Relaxed structures: Si2GeN4

One point defect at a time was put into Si2GeN4: N vacancy (site 2 of 4); N vacancy (site 4 of 4). The perfect cell has 28 atoms. Its lattice was held, and the atoms relaxed.

A neutral N vacancy (site 4 of 4) in Si2GeN4 (P21/m), 28-atom cell, relaxed in LDA (VASP):
27
Lattice="0 0 5.9003 7.7007 0.0147 0 -3.8376 6.7126 0" pbc="T T T"
Ge 5.206 1.211 0.738
Si 2.198 1.583 0.738
N -0.999 2.272 0.738
N 3.738 2.347 0.738
Si 3.86 4.097 0.738
N -1.38 6.599 0.738
N 5.33 0.108 2.183
N 1.382 2.009 2.217
Si -0.195 2.732 2.21
N 0.092 4.434 2.195
N 4.801 4.52 2.187
Si 1.71 5.08 2.209
Ge -1.372 5.547 2.207
Ge 5.268 1.131 3.688
Si 2.237 1.595 3.688
N -1.005 2.291 3.688
N 3.829 2.269 3.688
Si 4.063 3.99 3.688
N 2.479 4.661 3.688
N -1.376 6.593 3.688
N 5.33 0.108 5.192
N 1.382 2.009 5.159
Si -0.195 2.732 5.165
N 0.092 4.434 5.181
N 4.801 4.52 5.188
Si 1.71 5.08 5.167
Ge -1.372 5.547 5.168
